Relaxed structures: BaLaCuO4

In BaLaCuO4, every O atom was replaced by S or Se. Each began in the structure of BaLaCuO4, and the atoms and the lattice relaxed within its symmetry.

BaLaCuO4 (I4mm), relaxed in LDA (Quantum ESPRESSO):
{"group": "I4mm", "cell": {"a": 3.858, "c": 12.577}, "sites": [["Ba", "2a", 0, 0, 0.9995], ["Cu", "2a", 0, 0, 0.3574], ["La", "2a", 0, 0, 0.7199], ["O", "2a", 0, 0, 0.2001], ["O", "2a", 0, 0, 0.5311], ["O", "4b", 0, 0.5, 0.3463]]}

BaLaCuO4 (I4mm), relaxed in MS1 (VASP):
{"group": "I4mm", "cell": {"a": 3.929, "c": 12.805}, "sites": [["Ba", "2a", 0, 0, 0], ["Cu", "2a", 0, 0, 0.355], ["La", "2a", 0, 0, 0.7202], ["O", "2a", 0, 0, 0.1991], ["O", "2a", 0, 0, 0.5351], ["O", "4b", 0, 0.5, 0.3457]]}

BaLaCuS4 (I4mm), relaxed in PBEsol (our DFT code):
{"group": "I4mm", "cell": {"a": 4.245, "c": 16.682}, "sites": [["Ba", "2a", 0, 0, 0.9965], ["Cu", "2a", 0, 0, 0.3957], ["La", "2a", 0, 0, 0.7091], ["S", "2a", 0, 0, 0.1798], ["S", "2a", 0, 0, 0.5354], ["S", "4b", 0, 0.5, 0.3421]]}

BaLaCuS4 (I4mm), relaxed in HSE06 (our DFT code):
{"group": "I4mm", "cell": {"a": 4.3, "c": 16.881}, "sites": [["Ba", "2a", 0, 0, 0.9981], ["Cu", "2a", 0, 0, 0.3933], ["La", "2a", 0, 0, 0.7099], ["S", "2a", 0, 0, 0.1805], ["S", "2a", 0, 0, 0.5354], ["S", "4b", 0, 0.5, 0.3418]]}

BaLaCuSe4 (I4mm), relaxed in PBEsol (our DFT code):
{"group": "I4mm", "cell": {"a": 4.391, "c": 17.638}, "sites": [["Ba", "2a", 0, 0, 0.9956], ["Cu", "2a", 0, 0, 0.4014], ["La", "2a", 0, 0, 0.7078], ["Se", "2a", 0, 0, 0.1777], ["Se", "2a", 0, 0, 0.5372], ["Se", "4b", 0, 0.5, 0.3405]]}

BaLaCuSe4 (I4mm), relaxed in LDA (Quantum ESPRESSO):
{"group": "I4mm", "cell": {"a": 4.358, "c": 17.464}, "sites": [["Ba", "2a", 0, 0, 0.9951], ["Cu", "2a", 0, 0, 0.4014], ["La", "2a", 0, 0, 0.708], ["Se", "2a", 0, 0, 0.1778], ["Se", "2a", 0, 0, 0.5374], ["Se", "4b", 0, 0.5, 0.3406]]}

BaLaCuSe4 (I4mm), relaxed in r2SCAN+D4 (our DFT code):
{"group": "I4mm", "cell": {"a": 4.45, "c": 17.786}, "sites": [["Ba", "2a", 0, 0, 0.9962], ["Cu", "2a", 0, 0, 0.3993], ["La", "2a", 0, 0, 0.708], ["Se", "2a", 0, 0, 0.1773], ["Se", "2a", 0, 0, 0.5363], ["Se", "4b", 0, 0.5, 0.3418]]}

BaLaCuSe4 (I4mm), relaxed in MS1 (VASP):
{"group": "I4mm", "cell": {"a": 4.457, "c": 17.917}, "sites": [["Ba", "2a", 0, 0, 0.9968], ["Cu", "2a", 0, 0, 0.399], ["La", "2a", 0, 0, 0.7085], ["Se", "2a", 0, 0, 0.1776], ["Se", "2a", 0, 0, 0.5357], ["Se", "4b", 0, 0.5, 0.3415]]}

BaLaCuSe4 (I4mm), relaxed in HSE06 (our DFT code):
{"group": "I4mm", "cell": {"a": 4.431, "c": 17.999}, "sites": [["Ba", "2a", 0, 0, 0.9975], ["Cu", "2a", 0, 0, 0.4017], ["La", "2a", 0, 0, 0.7077], ["Se", "2a", 0, 0, 0.1768], ["Se", "2a", 0, 0, 0.5369], ["Se", "4b", 0, 0.5, 0.34]]}
